Relaxed structures: Mo4SeS7

Biaxial strain was applied to Mo4SeS7 in the (001) plane. Positive strain is tensile. Indices refer to the conventional cell of the ordered crystal (Cm). On the hexagonal axes of the simpler crystal in which Se and S aren't told apart, (001) is of the type {10-11}. The atoms and the rest of the lattice relaxed, so that the only stress is the imposed one.

Mo4SeS7 (Cm), +0.75% biaxial strain in the (001) plane, relaxed in PBE+D3(BJ) (VASP):
{"group": "Cm", "cell": {"a": 25.083, "b": 3.187, "c": 5.466, "beta": 102.29}, "sites": [["Mo", "2a", 0.1241, 0, 0.458], ["Mo", "2a", 0.1242, 0.5, 0.9584], ["Mo", "2a", 0.377, 0.5, 0.5455], ["Mo", "2a", 0.3771, 0, 0.0405], ["S", "2a", 0.0605, 0.5, 0.2297], ["S", "2a", 0.0606, 0, 0.7301], ["S", "2a", 0.1877, 0, 0.8536], ["S", "2a", 0.1878, 0.5, 0.355], ["S", "2a", 0.3135, 0, 0.6469], ["S", "2a", 0.4399, 0.5, 0.2709], ["S", "2a", 0.441, 0, 0.7711], ["Se", "2a", 0.3067, 0.5, 0.1402]]}

Mo4SeS7 (Cm), +1.5% biaxial strain in the (001) plane, relaxed in PBE+D3(BJ) (VASP):
{"group": "Cm", "cell": {"a": 25.2, "b": 3.211, "c": 5.456, "beta": 101.83}, "sites": [["Mo", "2a", 0.1241, 0, 0.4588], ["Mo", "2a", 0.1242, 0.5, 0.9592], ["Mo", "2a", 0.377, 0.5, 0.5447], ["Mo", "2a", 0.3771, 0, 0.0397], ["S", "2a", 0.061, 0.5, 0.2334], ["S", "2a", 0.0611, 0, 0.7337], ["S", "2a", 0.1872, 0, 0.8528], ["S", "2a", 0.1873, 0.5, 0.3541], ["S", "2a", 0.314, 0, 0.6479], ["S", "2a", 0.4394, 0.5, 0.2672], ["S", "2a", 0.4405, 0, 0.7673], ["Se", "2a", 0.3071, 0.5, 0.1413]]}

Mo4SeS7 (Cm), +2.25% biaxial strain in the (001) plane, relaxed in PBE+D3(BJ) (VASP):
{"group": "Cm", "cell": {"a": 25.307, "b": 3.235, "c": 5.445, "beta": 101.31}, "sites": [["Mo", "2a", 0.1241, 0, 0.4602], ["Mo", "2a", 0.1242, 0.5, 0.9606], ["Mo", "2a", 0.377, 0.5, 0.5432], ["Mo", "2a", 0.3771, 0, 0.0383], ["S", "2a", 0.0615, 0.5, 0.2379], ["S", "2a", 0.0616, 0, 0.7383], ["S", "2a", 0.1868, 0, 0.8522], ["S", "2a", 0.1868, 0.5, 0.3534], ["S", "2a", 0.3145, 0, 0.6484], ["S", "2a", 0.4389, 0.5, 0.2625], ["S", "2a", 0.44, 0, 0.7627], ["Se", "2a", 0.3076, 0.5, 0.1421]]}

Mo4SeS7 (Cm), +2.25% biaxial strain in the (001) plane, other dimensions held, relaxed in PBE+D3(BJ) (VASP):
{"group": "Cm", "cell": {"a": 25.411, "b": 3.235, "c": 5.483, "beta": 101.92}, "sites": [["Mo", "2a", 0.1241, 0, 0.4589], ["Mo", "2a", 0.1242, 0.5, 0.9592], ["Mo", "2a", 0.377, 0.5, 0.5447], ["Mo", "2a", 0.3771, 0, 0.0395], ["S", "2a", 0.0617, 0.5, 0.2337], ["S", "2a", 0.0618, 0, 0.734], ["S", "2a", 0.1865, 0, 0.853], ["S", "2a", 0.1866, 0.5, 0.354], ["S", "2a", 0.3147, 0, 0.6478], ["S", "2a", 0.4386, 0.5, 0.2668], ["S", "2a", 0.4397, 0, 0.7671], ["Se", "2a", 0.3079, 0.5, 0.1413]]}
